Relaxed structures from a DFT study of interstitial Ni in Ga2O3 (R-3c)

They can include metastable forms and reference structures, such as a clean host or a free molecule. Learned potentials proposed many of the starting structures, and made any amorphous part.

A periodic cell (Ga32NiO48, charge +2, atomic moments summing to 1.9 μB), relaxed in r2SCAN:
81
Lattice="-4.9855 -8.6352 0 -9.971 0 0 -4.9855 -2.8784 -8.9624" pbc="T T T"
Ga -9.97 -8.654 -8.69
Ga -12.479 -4.309 -8.69
Ga -7.462 -4.31 -8.689
Ga -14.954 -8.636 -8.504
O -9.164 -7.071 -7.932
O -11.512 -5.799 -7.933
O -9.235 -4.401 -7.931
O -13.951 -10.072 -7.805
O -8.989 -10.071 -7.839
O -16.7 -8.788 -7.805
O -11.681 -8.753 -7.815
O -14.215 -7.047 -7.804
O -6.518 -5.741 -7.815
O -14.195 -4.449 -7.838
O -11.711 -2.775 -7.815
O -6.725 -2.751 -7.837
Ga -12.479 -7.203 -7.022
Ga -7.464 -7.21 -7.022
Ga -9.967 -2.861 -7.022
Ga -4.984 -2.879 -7.027
Ga -9.971 -5.759 -6.793
Ga -17.457 -10.076 -6.416
Ga -12.458 -10.084 -6.417
Ga -14.951 -5.751 -6.416
O -15.711 -10.223 -5.597
O -10.735 -10.225 -5.597
O -13.206 -8.501 -5.597
O -8.236 -8.485 -5.591
O -15.95 -7.19 -5.595
O -10.876 -7.166 -5.609
O -13.196 -5.899 -5.592
O -8.297 -5.84 -5.608
O -10.737 -4.273 -5.61
O -5.72 -4.19 -5.597
O -13.456 -2.862 -5.596
O -8.478 -2.894 -5.59
Ga -9.967 -8.689 -4.791
Ga -14.956 -8.637 -4.779
Ga -12.509 -4.295 -4.792
Ga -7.432 -4.29 -4.792
Ni -9.97 -5.758 -4.481
Ga -12.509 -7.226 -4.17
Ga -7.431 -7.221 -4.169
Ga -4.984 -2.879 -4.182
Ga -9.973 -2.827 -4.17
O -6.484 -8.654 -3.365
O -11.463 -8.622 -3.371
O -14.221 -7.326 -3.365
O -9.203 -7.243 -3.352
O -11.643 -5.676 -3.353
O -6.744 -5.617 -3.37
O -9.065 -4.35 -3.352
O -3.989 -4.327 -3.366
O -11.704 -3.031 -3.37
O -6.734 -3.015 -3.365
O -9.205 -1.291 -3.364
O -4.229 -1.293 -3.364
Ga -4.989 -5.765 -2.545
Ga -7.481 -1.432 -2.545
Ga -2.483 -1.44 -2.545
Ga -9.97 -5.758 -2.169
Ga -9.973 -8.655 -1.939
Ga -14.956 -8.637 -1.934
Ga -12.477 -4.306 -1.939
Ga -7.462 -4.314 -1.94
O -5.726 -4.469 -1.157
O -3.24 -2.729 -1.157
O -5.989 -1.445 -1.156
O -13.215 -8.766 -1.124
O -8.229 -8.741 -1.147
O -5.745 -7.068 -1.123
O -13.422 -5.775 -1.147
O -8.26 -2.763 -1.147
O -10.951 -1.445 -1.123
O -10.705 -7.115 -1.03
O -8.429 -5.718 -1.029
O -10.777 -4.446 -1.03
Ga -4.986 -2.881 -0.458
Ga -12.478 -7.207 -0.271
Ga -7.462 -7.207 -0.271
Ga -9.971 -2.862 -0.271

A periodic cell (Ga32NiO48, charge +4), relaxed in r2SCAN:
81
Lattice="-4.9855 -8.6352 0 -9.971 0 0 -4.9855 -2.8784 -8.9624" pbc="T T T"
Ga -9.972 -8.662 -8.685
Ga -12.5 -4.313 -8.684
Ga -7.474 -4.299 -8.683
Ga -14.967 -8.63 -8.472
O -9.156 -7.072 -7.942
O -11.536 -5.816 -7.942
O -9.257 -4.378 -7.939
O -8.987 -10.074 -7.838
O -13.935 -10.043 -7.807
O -16.703 -8.824 -7.803
O -11.666 -8.724 -7.776
O -14.26 -7.033 -7.804
O -6.569 -5.734 -7.777
O -14.216 -4.458 -7.841
O -11.711 -2.811 -7.778
O -6.742 -2.738 -7.838
Ga -7.462 -7.256 -7.062
Ga -12.538 -7.192 -7.059
Ga -9.945 -2.82 -7.063
Ga -4.996 -2.88 -7.038
Ga -9.981 -5.755 -6.86
Ga -17.472 -10.087 -6.41
Ga -12.458 -10.079 -6.412
Ga -14.972 -5.742 -6.413
O -15.719 -10.246 -5.604
O -10.743 -10.23 -5.59
O -13.201 -8.487 -5.603
O -8.239 -8.465 -5.587
O -15.985 -7.18 -5.601
O -13.198 -5.918 -5.586
O -5.73 -4.185 -5.591
O -13.473 -2.862 -5.589
O -8.511 -2.892 -5.586
O -10.776 -7.084 -5.537
O -8.435 -5.781 -5.533
O -10.736 -4.406 -5.532
Ga -9.959 -8.721 -4.787
Ga -14.968 -8.636 -4.782
Ga -12.564 -4.298 -4.786
Ga -7.427 -4.253 -4.788
Ni -9.983 -5.757 -4.479
Ga -12.54 -7.266 -4.168
Ga -7.403 -7.219 -4.168
Ga -4.996 -2.879 -4.175
Ga -10.008 -2.793 -4.17
O -6.491 -8.654 -3.367
O -11.454 -8.624 -3.371
O -14.236 -7.332 -3.365
O -9.231 -7.108 -3.426
O -11.531 -5.736 -3.425
O -6.767 -5.599 -3.369
O -9.19 -4.431 -3.421
O -3.981 -4.336 -3.354
O -11.726 -3.052 -3.367
O -6.765 -3.029 -3.355
O -9.223 -1.286 -3.367
O -4.244 -1.27 -3.353
Ga -4.992 -5.774 -2.544
Ga -7.509 -1.437 -2.546
Ga -2.491 -1.429 -2.544
Ga -9.983 -5.763 -2.096
Ga -10.019 -8.699 -1.894
Ga -14.968 -8.638 -1.916
Ga -12.506 -4.259 -1.892
Ga -7.424 -4.324 -1.896
O -8.254 -8.704 -1.179
O -13.396 -5.784 -1.179
O -5.702 -4.482 -1.152
O -8.298 -2.793 -1.182
O -3.261 -2.691 -1.151
O -6.032 -1.474 -1.152
O -13.222 -8.778 -1.118
O -5.748 -7.059 -1.117
O -10.977 -1.442 -1.116
O -10.709 -7.14 -1.019
O -8.428 -5.7 -1.015
O -10.81 -4.446 -1.014
Ga -4.998 -2.883 -0.483
Ga -12.49 -7.217 -0.27
Ga -7.463 -7.203 -0.272
Ga -9.991 -2.856 -0.274

A periodic cell (Ga32NiO48), relaxed in r2SCAN:
81
Lattice="-4.9855 -8.6352 0 -9.971 0 0 -4.9855 -2.8784 -8.9624" pbc="T T T"
Ga -14.951 -8.631 -8.668
Ga -12.436 -4.318 -8.684
Ga -7.464 -4.299 -8.657
Ga -9.969 -8.624 -8.586
O -14.183 -7.059 -7.857
O -6.5 -5.791 -7.894
O -14.168 -4.442 -7.908
O -6.728 -2.701 -7.87
O -13.977 -10.055 -7.841
O -8.96 -10.054 -7.81
O -16.682 -8.764 -7.833
O -11.712 -8.739 -7.824
O -9.211 -7.055 -7.832
O -11.472 -5.752 -7.841
O -9.199 -4.426 -7.825
O -11.714 -2.744 -7.828
Ga -4.955 -2.861 -7.07
Ga -12.461 -7.179 -6.999
Ga -7.481 -7.2 -7.014
Ga -9.983 -2.851 -7.025
Ga -14.932 -5.787 -6.552
Ga -17.453 -10.07 -6.389
Ga -12.45 -10.037 -6.443
Ga -10.012 -5.75 -6.437
O -5.789 -4.113 -5.93
O -15.723 -10.197 -5.589
O -10.732 -10.183 -5.589
O -13.228 -8.491 -5.594
O -8.253 -8.507 -5.583
O -15.952 -7.236 -5.627
O -10.969 -7.19 -5.598
O -13.212 -5.872 -5.612
O -8.303 -5.926 -5.614
O -10.729 -4.172 -5.595
O -13.455 -2.87 -5.572
O -8.51 -2.801 -5.628
Ga -7.68 -4.263 -4.896
Ga -14.956 -8.629 -4.764
Ga -9.994 -8.618 -4.766
Ga -12.462 -4.302 -4.76
Ni -5.755 -5.088 -4.398
Ga -12.461 -7.176 -4.178
Ga -7.506 -7.224 -4.175
Ga -10.003 -2.839 -4.169
Ga -5.001 -2.815 -4.148
O -11.483 -8.612 -3.35
O -6.489 -8.643 -3.354
O -9.233 -7.32 -3.356
O -11.686 -5.618 -3.36
O -8.99 -4.306 -3.384
O -9.219 -1.293 -3.353
O -14.172 -7.33 -3.324
O -3.915 -4.282 -3.312
O -11.693 -2.978 -3.338
O -6.743 -2.943 -3.316
O -4.228 -1.28 -3.34
O -6.747 -5.868 -3.041
Ga -9.958 -5.75 -2.532
Ga -7.483 -1.403 -2.521
Ga -2.495 -1.421 -2.521
Ga -4.887 -5.806 -2.342
Ga -7.446 -4.311 -1.96
Ga -14.95 -8.645 -1.94
Ga -9.97 -8.62 -1.938
Ga -12.429 -4.291 -1.936
O -13.203 -8.757 -1.117
O -8.226 -8.747 -1.126
O -10.722 -7.061 -1.112
O -13.394 -5.737 -1.066
O -8.468 -5.732 -1.093
O -10.704 -4.443 -1.132
O -5.715 -4.447 -1.082
O -8.219 -2.754 -1.129
O -3.236 -2.728 -1.108
O -10.949 -1.43 -1.117
O -5.944 -1.423 -1.093
O -5.665 -7.104 -1.006
Ga -12.437 -7.202 -0.266
Ga -7.468 -7.18 -0.309
Ga -9.953 -2.867 -0.34
Ga -4.961 -2.866 -0.289

A periodic cell (Ga32NiO48, charge +1, atomic moments summing to 1 μB), relaxed in r2SCAN:
81
Lattice="-4.9855 -8.6352 0 -9.971 0 0 -4.9855 -2.8784 -8.9624" pbc="T T T"
Ga -14.968 -8.636 -8.666
Ga -12.451 -4.293 -8.682
Ga -7.481 -4.295 -8.663
Ga -9.959 -8.61 -8.54
O -14.155 -7.054 -7.91
O -6.492 -5.761 -7.881
O -11.463 -5.728 -7.858
O -14.213 -4.382 -7.903
O -13.981 -10.059 -7.825
O -8.977 -10.055 -7.811
O -11.706 -8.767 -7.816
O -16.685 -8.738 -7.816
O -9.204 -7.033 -7.809
O -9.201 -4.427 -7.831
O -11.713 -2.733 -7.836
O -6.729 -2.744 -7.817
Ga -12.421 -7.184 -7.039
Ga -7.476 -7.173 -6.994
Ga -9.973 -2.864 -7.014
Ga -4.994 -2.844 -7.007
Ga -14.875 -5.74 -6.702
Ga -17.453 -10.062 -6.415
Ga -12.477 -10.06 -6.408
Ga -9.961 -5.735 -6.415
O -13.091 -5.847 -5.704
O -15.727 -10.202 -5.592
O -10.733 -10.197 -5.593
O -13.227 -8.477 -5.604
O -8.233 -8.495 -5.582
O -15.927 -7.19 -5.589
O -10.921 -7.198 -5.609
O -8.226 -5.873 -5.573
O -10.701 -4.165 -5.602
O -5.79 -4.192 -5.581
O -13.462 -2.874 -5.597
O -8.475 -2.843 -5.581
Ga -14.955 -8.661 -4.781
Ga -9.973 -8.628 -4.767
Ga -12.426 -4.285 -4.799
Ga -7.542 -4.28 -4.739
Ni -5.065 -5.742 -4.498
Ga -12.427 -7.185 -4.213
Ga -9.989 -2.851 -4.178
Ga -5.003 -2.827 -4.171
Ga -7.535 -7.204 -4.148
O -11.49 -8.627 -3.368
O -14.19 -7.261 -3.382
O -11.728 -5.604 -3.363
O -4.047 -4.318 -3.373
O -11.731 -2.988 -3.363
O -9.226 -1.279 -3.353
O -4.236 -1.283 -3.353
O -6.497 -8.611 -3.349
O -9.254 -7.313 -3.341
O -9.029 -4.282 -3.339
O -6.731 -3.001 -3.342
O -6.839 -5.639 -3.236
Ga -9.991 -5.741 -2.528
Ga -7.48 -1.415 -2.54
Ga -2.509 -1.417 -2.528
Ga -5.035 -5.738 -2.252
Ga -12.471 -4.302 -1.953
Ga -14.967 -8.632 -1.942
Ga -9.984 -8.612 -1.934
Ga -7.521 -4.297 -1.905
O -13.226 -8.729 -1.136
O -8.243 -8.749 -1.111
O -10.749 -7.051 -1.111
O -8.486 -5.752 -1.091
O -13.448 -5.715 -1.062
O -10.745 -4.446 -1.133
O -8.244 -2.713 -1.131
O -3.268 -2.743 -1.129
O -10.977 -1.425 -1.134
O -5.971 -1.419 -1.122
O -5.734 -7.09 -1.049
O -5.783 -4.427 -1.04
Ga -9.99 -2.869 -0.405
Ga -12.468 -7.183 -0.276
Ga -7.499 -7.187 -0.269
Ga -4.982 -2.843 -0.274

A periodic cell (Ga32NiO48, charge +3, atomic moments summing to 1 μB), relaxed in r2SCAN:
81
Lattice="-4.9855 -8.6352 0 -9.971 0 0 -4.9855 -2.8784 -8.9624" pbc="T T T"
Ga -9.964 -8.663 -8.689
Ga -12.479 -4.318 -8.684
Ga -7.457 -4.305 -8.694
Ga -14.953 -8.624 -8.488
O -9.147 -7.077 -7.949
O -11.502 -5.805 -7.927
O -9.235 -4.385 -7.94
O -8.981 -10.079 -7.834
O -13.931 -10.047 -7.809
O -16.694 -8.807 -7.802
O -11.665 -8.733 -7.792
O -14.219 -7.038 -7.805
O -6.52 -5.736 -7.813
O -14.193 -4.452 -7.841
O -11.697 -2.804 -7.786
O -6.728 -2.742 -7.843
Ga -9.935 -2.833 -7.056
Ga -12.495 -7.188 -7.029
Ga -7.449 -7.221 -7.043
Ga -4.983 -2.884 -7.032
Ga -9.935 -5.765 -6.828
Ga -17.458 -10.086 -6.411
Ga -12.448 -10.078 -6.417
Ga -14.948 -5.746 -6.418
O -15.704 -10.25 -5.605
O -10.731 -10.227 -5.594
O -13.184 -8.492 -5.592
O -8.232 -8.481 -5.592
O -15.942 -7.196 -5.611
O -10.812 -7.112 -5.559
O -13.191 -5.907 -5.582
O -8.302 -5.823 -5.627
O -5.712 -4.185 -5.599
O -13.452 -2.867 -5.583
O -8.49 -2.895 -5.597
O -10.715 -4.391 -5.527
Ga -9.958 -8.705 -4.794
Ga -14.949 -8.642 -4.783
Ga -12.539 -4.305 -4.76
Ga -7.423 -4.283 -4.811
Ni -9.97 -5.758 -4.481
Ga -12.518 -7.233 -4.15
Ga -7.402 -7.211 -4.201
Ga -4.991 -2.875 -4.178
Ga -9.983 -2.812 -4.168
O -11.45 -8.621 -3.364
O -6.488 -8.649 -3.378
O -14.228 -7.331 -3.362
O -9.225 -7.125 -3.435
O -6.749 -5.609 -3.379
O -9.128 -4.404 -3.403
O -3.998 -4.321 -3.351
O -11.709 -3.035 -3.369
O -6.756 -3.024 -3.37
O -9.209 -1.289 -3.367
O -4.237 -1.266 -3.357
O -11.638 -5.693 -3.334
Ga -2.482 -1.429 -2.55
Ga -4.992 -5.771 -2.543
Ga -7.492 -1.438 -2.544
Ga -10.005 -5.751 -2.133
Ga -10.005 -8.683 -1.905
Ga -14.957 -8.633 -1.929
Ga -12.491 -4.295 -1.918
Ga -7.446 -4.328 -1.932
O -8.243 -8.712 -1.176
O -5.721 -4.479 -1.157
O -8.276 -2.783 -1.169
O -3.246 -2.709 -1.159
O -6.009 -1.469 -1.152
O -13.212 -8.774 -1.119
O -5.748 -7.064 -1.121
O -13.42 -5.78 -1.148
O -10.959 -1.437 -1.127
O -10.705 -7.131 -1.021
O -8.438 -5.711 -1.035
O -10.793 -4.439 -1.013
Ga -4.987 -2.893 -0.473
Ga -12.484 -7.211 -0.267
Ga -7.462 -7.199 -0.277
Ga -9.976 -2.853 -0.272

A periodic cell (Ga32NiO48, charge +3, atomic moments summing to 2.9 μB), relaxed in r2SCAN:
81
Lattice="-4.9855 -8.6352 0 -9.971 0 0 -4.9855 -2.8784 -8.9624" pbc="T T T"
Ga -9.968 -8.66 -8.692
Ga -12.482 -4.31 -8.693
Ga -7.46 -4.303 -8.694
Ga -14.959 -8.638 -8.478
O -9.153 -7.073 -7.947
O -11.512 -5.807 -7.942
O -9.237 -4.39 -7.95
O -13.945 -10.068 -7.799
O -8.988 -10.071 -7.837
O -16.705 -8.797 -7.796
O -11.673 -8.749 -7.806
O -14.22 -7.044 -7.799
O -6.526 -5.738 -7.809
O -14.194 -4.453 -7.836
O -11.713 -2.787 -7.804
O -6.727 -2.749 -7.835
Ga -12.486 -7.204 -7.033
Ga -7.461 -7.215 -7.029
Ga -9.963 -2.859 -7.035
Ga -4.984 -2.88 -7.032
Ga -9.957 -5.752 -6.836
Ga -17.462 -10.079 -6.416
Ga -12.462 -10.086 -6.417
Ga -14.948 -5.752 -6.415
O -15.712 -10.234 -5.599
O -10.742 -10.233 -5.598
O -13.195 -8.494 -5.595
O -8.244 -8.477 -5.582
O -15.955 -7.189 -5.6
O -10.838 -7.134 -5.604
O -13.18 -5.904 -5.585
O -8.333 -5.827 -5.601
O -10.737 -4.323 -5.605
O -5.712 -4.193 -5.595
O -13.46 -2.858 -5.591
O -8.491 -2.902 -5.584
Ga -9.973 -8.71 -4.797
Ga -14.953 -8.638 -4.784
Ga -12.526 -4.285 -4.788
Ga -7.421 -4.284 -4.801
Ni -9.97 -5.758 -4.481
Ga -12.52 -7.232 -4.161
Ga -7.414 -7.231 -4.174
Ga -4.987 -2.879 -4.177
Ga -9.967 -2.806 -4.165
O -6.48 -8.659 -3.37
O -11.449 -8.614 -3.377
O -14.228 -7.323 -3.366
O -9.203 -7.193 -3.357
O -11.608 -5.689 -3.361
O -6.76 -5.612 -3.376
O -9.102 -4.382 -3.357
O -3.985 -4.327 -3.361
O -11.697 -3.04 -3.379
O -6.745 -3.022 -3.367
O -9.199 -1.284 -3.363
O -4.229 -1.282 -3.363
Ga -4.992 -5.764 -2.546
Ga -7.478 -1.431 -2.545
Ga -2.478 -1.437 -2.546
Ga -9.984 -5.764 -2.126
Ga -9.978 -8.658 -1.927
Ga -14.956 -8.636 -1.929
Ga -12.479 -4.301 -1.932
Ga -7.455 -4.312 -1.929
O -8.228 -8.729 -1.157
O -13.414 -5.778 -1.153
O -5.72 -4.472 -1.162
O -8.267 -2.767 -1.155
O -3.235 -2.72 -1.166
O -5.996 -1.448 -1.162
O -13.213 -8.768 -1.126
O -5.746 -7.063 -1.125
O -10.952 -1.445 -1.125
O -10.704 -7.126 -1.012
O -8.428 -5.709 -1.019
O -10.787 -4.443 -1.014
Ga -4.981 -2.878 -0.483
Ga -12.48 -7.213 -0.267
Ga -7.459 -7.206 -0.269
Ga -9.973 -2.856 -0.269

A periodic cell (Ga32NiO48, charge +4), relaxed in HSE06:
81
Lattice="-4.9855 -8.6352 0 -9.971 0 0 -4.9855 -2.8784 -8.9624" pbc="T T T"
Ga -9.981 -8.66 -8.675
Ga -12.496 -4.308 -8.675
Ga -7.47 -4.305 -8.674
Ga -14.967 -8.632 -8.454
O -9.157 -7.075 -7.938
O -11.537 -5.813 -7.937
O -9.252 -4.378 -7.935
O -8.986 -10.075 -7.844
O -13.939 -10.044 -7.804
O -16.702 -8.821 -7.803
O -11.676 -8.718 -7.777
O -14.26 -7.037 -7.801
O -6.568 -5.744 -7.779
O -14.218 -4.46 -7.844
O -11.702 -2.806 -7.781
O -6.742 -2.735 -7.843
Ga -7.465 -7.261 -7.06
Ga -12.541 -7.186 -7.056
Ga -9.94 -2.822 -7.059
Ga -4.997 -2.88 -7.048
Ga -9.981 -5.755 -6.864
Ga -17.469 -10.092 -6.41
Ga -12.456 -10.074 -6.409
Ga -14.978 -5.744 -6.409
O -15.719 -10.249 -5.596
O -10.738 -10.226 -5.597
O -13.2 -8.485 -5.595
O -8.233 -8.472 -5.587
O -15.987 -7.182 -5.595
O -13.206 -5.919 -5.586
O -5.736 -4.183 -5.596
O -13.471 -2.868 -5.596
O -8.509 -2.885 -5.585
O -10.752 -7.074 -5.521
O -8.456 -5.766 -5.52
O -10.74 -4.433 -5.518
Ga -9.953 -8.719 -4.791
Ga -14.968 -8.637 -4.773
Ga -12.563 -4.304 -4.789
Ga -7.432 -4.25 -4.791
Ni -9.982 -5.757 -4.479
Ga -12.533 -7.266 -4.166
Ga -7.402 -7.212 -4.166
Ga -4.996 -2.879 -4.183
Ga -10.012 -2.797 -4.166
O -11.456 -8.631 -3.372
O -6.494 -8.647 -3.361
O -14.229 -7.333 -3.36
O -9.226 -7.082 -3.439
O -11.509 -5.75 -3.439
O -6.758 -5.597 -3.37
O -9.213 -4.441 -3.436
O -3.978 -4.335 -3.361
O -11.732 -3.044 -3.369
O -6.765 -3.031 -3.361
O -9.226 -1.291 -3.36
O -4.247 -1.267 -3.36
Ga -4.987 -5.772 -2.547
Ga -7.509 -1.443 -2.548
Ga -2.497 -1.424 -2.546
Ga -9.983 -5.761 -2.092
Ga -10.025 -8.694 -1.897
Ga -14.968 -8.637 -1.908
Ga -12.5 -4.255 -1.896
Ga -7.423 -4.331 -1.899
O -8.263 -8.711 -1.176
O -13.397 -5.772 -1.177
O -5.704 -4.478 -1.154
O -8.289 -2.799 -1.18
O -3.263 -2.695 -1.154
O -6.027 -1.472 -1.153
O -13.223 -8.782 -1.113
O -5.747 -7.057 -1.113
O -10.979 -1.442 -1.112
O -10.713 -7.138 -1.023
O -8.427 -5.704 -1.02
O -10.807 -4.442 -1.019
Ga -4.998 -2.883 -0.502
Ga -12.494 -7.211 -0.281
Ga -7.469 -7.209 -0.281
Ga -9.984 -2.857 -0.282

A periodic cell (Ga32NiO48, charge +3, net moment 1 μB), relaxed in HSE06:
81
Lattice="-4.9855 -8.6352 0 -9.971 0 0 -4.9855 -2.8784 -8.9624" pbc="T T T"
Ga -9.969 -8.661 -8.681
Ga -12.472 -4.312 -8.677
Ga -7.455 -4.31 -8.687
Ga -14.954 -8.62 -8.463
O -9.152 -7.074 -7.946
O -11.503 -5.803 -7.925
O -9.232 -4.38 -7.939
O -8.977 -10.079 -7.839
O -13.935 -10.045 -7.805
O -16.693 -8.798 -7.797
O -11.67 -8.728 -7.791
O -14.213 -7.04 -7.798
O -6.516 -5.744 -7.82
O -14.191 -4.455 -7.847
O -11.687 -2.797 -7.788
O -6.729 -2.739 -7.847
Ga -9.93 -2.831 -7.052
Ga -12.49 -7.184 -7.022
Ga -7.456 -7.216 -7.036
Ga -4.981 -2.884 -7.045
Ga -9.936 -5.756 -6.837
Ga -17.453 -10.086 -6.407
Ga -12.446 -10.072 -6.412
Ga -14.947 -5.749 -6.415
O -15.701 -10.25 -5.598
O -10.727 -10.224 -5.6
O -13.183 -8.489 -5.582
O -8.227 -8.486 -5.588
O -15.944 -7.194 -5.601
O -13.195 -5.911 -5.578
O -8.303 -5.816 -5.631
O -5.712 -4.183 -5.611
O -13.449 -2.871 -5.592
O -8.487 -2.888 -5.597
O -10.79 -7.099 -5.54
O -10.716 -4.411 -5.517
Ga -9.954 -8.702 -4.797
Ga -14.95 -8.64 -4.773
Ga -12.535 -4.308 -4.767
Ga -7.421 -4.283 -4.827
Ni -9.97 -5.758 -4.481
Ga -7.405 -7.208 -4.194
Ga -4.991 -2.876 -4.188
Ga -9.986 -2.814 -4.165
Ga -12.519 -7.234 -4.134
O -11.453 -8.628 -3.365
O -6.491 -8.645 -3.369
O -9.224 -7.106 -3.444
O -6.746 -5.605 -3.383
O -9.15 -4.418 -3.422
O -3.996 -4.322 -3.36
O -11.713 -3.031 -3.373
O -6.757 -3.027 -3.38
O -9.214 -1.292 -3.361
O -4.239 -1.267 -3.364
O -14.228 -7.333 -3.35
O -11.637 -5.7 -3.33
Ga -2.487 -1.43 -2.554
Ga -4.993 -5.767 -2.546
Ga -7.494 -1.445 -2.549
Ga -10.004 -5.76 -2.124
Ga -10.01 -8.685 -1.91
Ga -14.959 -8.632 -1.916
Ga -12.484 -4.3 -1.926
Ga -7.451 -4.332 -1.939
O -8.253 -8.719 -1.173
O -5.727 -4.476 -1.163
O -8.271 -2.788 -1.17
O -3.247 -2.718 -1.164
O -6.006 -1.471 -1.156
O -13.211 -8.777 -1.115
O -5.749 -7.061 -1.115
O -13.425 -5.772 -1.142
O -10.963 -1.438 -1.122
O -10.708 -7.136 -1.022
O -8.437 -5.714 -1.037
O -10.788 -4.442 -1.015
Ga -4.986 -2.896 -0.498
Ga -12.485 -7.207 -0.274
Ga -7.468 -7.204 -0.284
Ga -9.971 -2.856 -0.28

A periodic cell (Ga32NiO48, charge +2, net moment 2 μB), relaxed in HSE06:
81
Lattice="-4.9855 -8.6352 0 -9.971 0 0 -4.9855 -2.8784 -8.9624" pbc="T T T"
Ga -9.974 -8.653 -8.686
Ga -12.475 -4.307 -8.686
Ga -7.462 -4.314 -8.686
Ga -14.955 -8.636 -8.481
O -9.167 -7.066 -7.936
O -11.506 -5.799 -7.936
O -9.237 -4.405 -7.935
O -13.954 -10.077 -7.799
O -8.987 -10.07 -7.841
O -16.703 -8.781 -7.798
O -11.687 -8.753 -7.818
O -14.209 -7.047 -7.799
O -6.515 -5.747 -7.819
O -14.195 -4.451 -7.84
O -11.707 -2.77 -7.818
O -6.728 -2.749 -7.84
Ga -12.472 -7.2 -7.014
Ga -7.47 -7.203 -7.014
Ga -9.968 -2.87 -7.014
Ga -4.985 -2.88 -7.033
Ga -9.97 -5.757 -6.796
Ga -17.456 -10.077 -6.41
Ga -12.458 -10.082 -6.41
Ga -14.953 -5.751 -6.411
O -15.71 -10.223 -5.595
O -10.732 -10.226 -5.601
O -13.208 -8.5 -5.595
O -8.236 -8.488 -5.589
O -15.95 -7.191 -5.594
O -10.869 -7.167 -5.609
O -13.2 -5.9 -5.589
O -8.3 -5.834 -5.608
O -10.742 -4.278 -5.608
O -5.722 -4.188 -5.6
O -13.456 -2.865 -5.6
O -8.476 -2.891 -5.588
Ga -9.968 -8.69 -4.795
Ga -14.956 -8.637 -4.776
Ga -12.51 -4.296 -4.794
Ga -7.433 -4.29 -4.794
Ni -9.97 -5.758 -4.481
Ga -12.507 -7.226 -4.167
Ga -7.43 -7.22 -4.168
Ga -4.984 -2.879 -4.185
Ga -9.972 -2.826 -4.166
O -6.484 -8.651 -3.361
O -11.464 -8.625 -3.373
O -14.218 -7.328 -3.361
O -9.198 -7.239 -3.353
O -11.64 -5.682 -3.353
O -6.74 -5.617 -3.372
O -9.071 -4.35 -3.352
O -3.99 -4.325 -3.367
O -11.705 -3.028 -3.373
O -6.732 -3.016 -3.367
O -9.208 -1.29 -3.36
O -4.23 -1.293 -3.366
Ga -4.988 -5.766 -2.551
Ga -7.482 -1.434 -2.551
Ga -2.483 -1.439 -2.551
Ga -9.971 -5.76 -2.166
Ga -14.956 -8.637 -1.928
Ga -9.972 -8.647 -1.947
Ga -12.47 -4.313 -1.947
Ga -7.469 -4.316 -1.947
O -5.731 -4.469 -1.163
O -3.237 -2.735 -1.163
O -5.986 -1.44 -1.162
O -13.212 -8.767 -1.122
O -8.233 -8.747 -1.143
O -5.746 -7.065 -1.121
O -13.426 -5.769 -1.142
O -8.253 -2.763 -1.143
O -10.953 -1.446 -1.121
O -10.704 -7.112 -1.026
O -8.434 -5.717 -1.025
O -10.773 -4.45 -1.026
Ga -4.985 -2.881 -0.481
Ga -12.479 -7.203 -0.276
Ga -7.465 -7.209 -0.276
Ga -9.967 -2.864 -0.276

A periodic cell (Ga32NiO48, charge +1, net moment 1 μB), relaxed in HSE06:
81
Lattice="-4.9855 -8.6352 0 -9.971 0 0 -4.9855 -2.8784 -8.9624" pbc="T T T"
Ga -14.969 -8.636 -8.667
Ga -12.449 -4.294 -8.678
Ga -7.48 -4.293 -8.664
Ga -9.959 -8.607 -8.528
O -14.16 -7.049 -7.906
O -6.49 -5.76 -7.887
O -11.462 -5.733 -7.86
O -14.213 -4.389 -7.899
O -13.98 -10.059 -7.826
O -8.979 -10.056 -7.809
O -11.708 -8.761 -7.814
O -16.687 -8.739 -7.821
O -9.198 -7.032 -7.805
O -9.2 -4.429 -7.832
O -11.714 -2.731 -7.834
O -6.726 -2.738 -7.822
Ga -12.424 -7.18 -7.028
Ga -7.466 -7.173 -6.988
Ga -9.973 -2.866 -7.015
Ga -4.994 -2.847 -7.001
Ga -14.886 -5.738 -6.702
Ga -17.451 -10.058 -6.408
Ga -12.477 -10.061 -6.403
Ga -9.961 -5.737 -6.408
O -13.103 -5.847 -5.701
O -15.723 -10.199 -5.592
O -10.732 -10.194 -5.594
O -13.227 -8.481 -5.599
O -8.235 -8.493 -5.578
O -15.926 -7.194 -5.593
O -10.925 -7.196 -5.6
O -8.227 -5.875 -5.573
O -10.709 -4.167 -5.604
O -5.789 -4.186 -5.584
O -13.46 -2.869 -5.597
O -8.474 -2.847 -5.581
Ga -14.956 -8.653 -4.778
Ga -9.973 -8.628 -4.766
Ga -12.435 -4.285 -4.799
Ga -7.535 -4.284 -4.745
Ni -5.056 -5.74 -4.499
Ga -12.434 -7.184 -4.203
Ga -9.991 -2.853 -4.179
Ga -5.005 -2.83 -4.171
Ga -7.528 -7.201 -4.145
O -11.489 -8.624 -3.366
O -14.188 -7.266 -3.374
O -11.725 -5.602 -3.367
O -4.049 -4.309 -3.366
O -11.73 -2.99 -3.365
O -9.229 -1.282 -3.355
O -4.238 -1.284 -3.353
O -6.5 -8.614 -3.346
O -9.248 -7.315 -3.339
O -9.027 -4.283 -3.346
O -6.734 -2.997 -3.347
O -6.832 -5.639 -3.237
Ga -9.99 -5.743 -2.534
Ga -7.48 -1.414 -2.546
Ga -2.511 -1.42 -2.534
Ga -5.029 -5.74 -2.251
Ga -12.477 -4.305 -1.959
Ga -14.966 -8.629 -1.947
Ga -9.983 -8.613 -1.931
Ga -7.514 -4.302 -1.917
O -13.23 -8.737 -1.132
O -8.241 -8.749 -1.112
O -10.749 -7.051 -1.112
O -13.45 -5.718 -1.058
O -8.486 -5.744 -1.089
O -10.748 -4.446 -1.14
O -8.243 -2.719 -1.134
O -3.264 -2.745 -1.127
O -10.975 -1.422 -1.139
O -5.974 -1.42 -1.121
O -5.733 -7.087 -1.049
O -5.78 -4.431 -1.042
Ga -9.992 -2.869 -0.422
Ga -12.468 -7.189 -0.28
Ga -7.5 -7.184 -0.275
Ga -4.982 -2.844 -0.279
